Crystal record: Ge4SeS3 (P1)

This crystal was derived from GeS (P3m1) by replacing 25% of the S by Se in an ordered pattern, then rearranging the Se and S atoms into a pattern of space group P1.

We optimised the atoms and lattice with plane-wave r2SCAN+rVV10 in VASP. We then ran the hybrid HSE06 (VASP) on the result. For comparison we relaxed it with rev-vdW-DF2 (VASP).

Computing times, on virtual CPUs of a shared Intel Xeon server
Method | k-points | One run
r2SCAN+rVV10 (VASP) | 5×5×5 | 6.6 min on 16 CPUs
rev-vdW-DF2 (VASP) | 5×5×5 | 4.3 min on 16 CPUs
r2SCAN-L (VASP) | 5×5×5 | 5.1 min on 16 CPUs
HSE06 (VASP) | 2×2×2 | 12 min on 16 CPUs
One run is the wall time to compute the 16-atom cell from scratch, at fixed geometry with those k-points, plus any analysis of its bands, orbitals and charges, which differs between methods. Semilocal runs correct the energies, forces and stresses of HSE06 (VASP) for a coarse k-mesh, and a single run's time leaves them out.

The formation energy's elemental references include the S8 molecule. The HSE06 k-mesh is coarse, which can put its gap about 0.05 eV off.

The crystal is triclinic (P1). Its primitive cell in extended XYZ format, in Å:
16
Lattice="-3.5149 6.0857 -0.0022 5.2731 3.0416 4.5386 5.265 3.0395 -4.545" pbc="T T T"
Se 3.537 8.12 1.423
Se 3.504 2.04 1.44
S 5.256 5.082 -3.151
S 5.284 5.087 1.323
S 3.513 8.095 -3.169
S 7.055 8.117 1.378
S 8.802 5.089 1.358
S 1.756 5.053 1.344
Ge 5.284 3.063 -4.488
Ge 3.512 6.035 -0.021
Ge 5.279 3.096 -0.034
Ge 3.515 6.072 -4.497
Ge 0 6.032 0.014
Ge 7.046 6.109 0.018
Ge 1.69 3.055 0.005
Ge 5.355 9.159 0.009

Property | Method and value
Band gap (eV) | r2SCAN+rVV10 gives 0.55, HSE06 gives 0.95, rev-vdW-DF2 gives 0.12
Formation energy (eV/atom) | r2SCAN+rVV10 gives −0.235, rev-vdW-DF2 gives −0.287
Volume per atom (Å³) | r2SCAN+rVV10 gives 24.27, rev-vdW-DF2 gives 24.11

In r2SCAN+rVV10 the gap is indirect; the valence edge is mainly S p and Ge s; the conduction edge is mainly Ge p and S p.